Relaxed structures: Ti5Ta3C4

In Ti5Ta3C4, one C atom in 8 (next to 2 Ta and 4 Ti) was replaced by B, N or Si. All runs used one cell of 24 atoms, in which the atoms and the lattice relaxed.

B substituting for C (next to 2 Ta and 4 Ti) in Ti5Ta3C4 (Cm), 1 in 8, relaxed in r2SCAN:
24
Lattice="-1.7755 -3.0636 -5.0153 -1.7755 3.0636 -5.0153 10.5783 0 0.0262" pbc="T T T"
Ti -0.033 0 -9.467
Ta 5.307 0 -9.382
C 7.034 0 -8.13
Ti 6.174 -1.487 -6.854
Ta -1.827 0 -6.884
Ta 3.519 0 -6.87
Ti 6.174 1.487 -6.854
Ti 0.862 -1.556 -6.838
Ti 0.862 1.556 -6.838
C 2.628 -1.537 -5.617
C 7.918 -1.526 -5.597
C 5.28 0 -5.63
C 2.628 1.537 -5.617
C 7.918 1.526 -5.597
Ti -0.905 -1.572 -4.394
Ti 4.4 -1.511 -4.421
Ta 1.759 0 -4.412
Ti 7.012 0 -4.443
Ti 4.4 1.511 -4.421
Ti -0.905 1.572 -4.394
B 3.518 0 -3.131
Ta 0.022 0 -1.858
Ta 5.268 0 -1.835
C 1.763 0 -0.595

B substituting for C (next to 2 Ta and 4 Ti) in Ti5Ta3C4 (Cm), 1 in 8, relaxed in PBEsol:
24
Lattice="-1.7575 -3.045 -4.9791 -1.7575 3.045 -4.9791 10.4971 0 0.0169" pbc="T T T"
Ti -0.018 0 -9.399
Ta 5.262 0 -9.322
C 6.987 0 -8.08
Ti 0.862 -1.547 -6.791
Ti 6.135 -1.474 -6.813
Ta -1.796 0 -6.835
Ta 3.492 0 -6.828
Ti 0.862 1.547 -6.791
Ti 6.135 1.474 -6.813
C 2.612 -1.528 -5.581
C 7.861 -1.516 -5.567
C 5.245 0 -5.594
C 2.612 1.528 -5.581
C 7.861 1.516 -5.567
Ti -0.897 -1.564 -4.363
Ti 4.37 -1.503 -4.395
Ta 1.734 0 -4.383
Ti 6.968 0 -4.414
Ti 4.37 1.503 -4.395
Ti -0.897 1.564 -4.363
B 3.494 0 -3.113
Ta 0.019 0 -1.848
Ta 5.243 0 -1.827
C 1.752 0 -0.592

N substituting for C (next to 2 Ta and 4 Ti) in Ti5Ta3C4 (Cm), 1 in 8, relaxed in r2SCAN:
24
Lattice="-1.7697 -3.0532 -4.9612 -1.7697 3.0532 -4.9612 10.5412 0 0.0274" pbc="T T T"
Ti -0.044 0 -9.347
Ta 5.275 0 -9.282
C 7.007 0 -8.045
Ti 0.883 -1.573 -6.81
Ti 6.139 -1.49 -6.777
Ta -1.806 0 -6.818
Ta 3.512 0 -6.806
Ti 6.139 1.49 -6.777
Ti 0.883 1.573 -6.81
C 2.618 -1.535 -5.548
C 7.888 -1.519 -5.54
C 5.257 0 -5.539
C 2.618 1.535 -5.548
C 7.888 1.519 -5.54
Ti -0.898 -1.564 -4.359
Ti 6.997 0 -4.368
Ti -0.898 1.564 -4.359
Ti 4.363 -1.48 -4.321
Ta 1.766 0 -4.327
Ti 4.363 1.48 -4.321
N 3.507 0 -3.097
Ta 0.015 0 -1.865
Ta 5.244 0 -1.845
C 1.765 0 -0.612

N substituting for C (next to 2 Ta and 4 Ti) in Ti5Ta3C4 (Cm), 1 in 8, relaxed in PBEsol:
24
Lattice="-1.7302 -3.0427 -4.9219 -1.7302 3.0427 -4.9219 10.4345 0 -0.0187" pbc="T T T"
Ti 0.012 0 -9.281
Ta 5.244 0 -9.255
C 6.971 0 -8.024
Ti 0.902 -1.579 -6.774
Ti 6.103 -1.476 -6.766
Ta -1.743 0 -6.758
Ta 3.493 0 -6.782
Ti 6.103 1.476 -6.766
Ti 0.902 1.579 -6.774
C 2.615 -1.529 -5.526
C 7.832 -1.514 -5.541
C 5.23 0 -5.528
C 2.615 1.529 -5.526
C 7.832 1.514 -5.541
Ti 6.961 0 -4.369
Ti -0.866 -1.565 -4.323
Ti 4.34 -1.467 -4.309
Ta 1.753 0 -4.316
Ti 4.34 1.467 -4.309
Ti -0.866 1.565 -4.323
N 3.486 0 -3.092
Ta 0.008 0 -1.855
Ta 5.209 0 -1.846
C 1.752 0 -0.613

Si substituting for C (next to 2 Ta and 4 Ti) in Ti5Ta3C4 (Cm), 1 in 8, relaxed in r2SCAN:
24
Lattice="-1.8689 -3.0574 -5.1453 -1.8689 3.0574 -5.1453 10.7289 0 0.1696" pbc="T T T"
Ti -0.188 0 -9.652
Ta 5.301 0 -9.491
C 7.023 0 -8.208
Ta -1.987 0 -7.077
Ta 3.5 0 -6.987
Ti 6.198 -1.494 -6.921
Ti 6.198 1.494 -6.921
Ti 0.732 -1.456 -6.826
Ti 0.732 1.456 -6.826
C 2.592 -1.531 -5.704
C 5.279 0 -5.728
C 2.592 1.531 -5.704
C 7.955 -1.522 -5.61
C 7.955 1.522 -5.61
Ti 4.449 -1.595 -4.599
Ta 1.644 0 -4.564
Ti 4.449 1.595 -4.599
Ti -1.007 -1.558 -4.492
Ti 7.008 0 -4.48
Ti -1.007 1.558 -4.492
Si 3.527 0 -3.138
Ta 0.033 0 -1.86
Ta 5.413 0 -1.714
C 1.766 0 -0.544

Si substituting for C (next to 2 Ta and 4 Ti) in Ti5Ta3C4 (Cm), 1 in 8, relaxed in PBEsol:
24
Lattice="-1.8435 -3.0406 -5.1072 -1.8435 3.0406 -5.1072 10.6335 0 0.1501" pbc="T T T"
Ti -0.157 0 -9.581
Ta 5.255 0 -9.439
C 6.973 0 -8.166
Ta -1.946 0 -7.027
Ti 6.159 -1.482 -6.887
Ta 3.468 0 -6.947
Ti 6.159 1.482 -6.887
Ti 0.737 -1.451 -6.779
Ti 0.737 1.451 -6.779
C 2.579 -1.523 -5.667
C 5.241 0 -5.7
C 2.579 1.523 -5.667
C 7.892 -1.513 -5.589
C 7.892 1.513 -5.589
Ti 4.421 -1.584 -4.573
Ti 4.421 1.584 -4.573
Ti -0.997 -1.55 -4.461
Ta 1.618 0 -4.532
Ti 6.958 0 -4.458
Ti -0.997 1.55 -4.461
Si 3.502 0 -3.122
Ta 0.034 0 -1.853
Ta 5.387 0 -1.712
C 1.756 0 -0.539
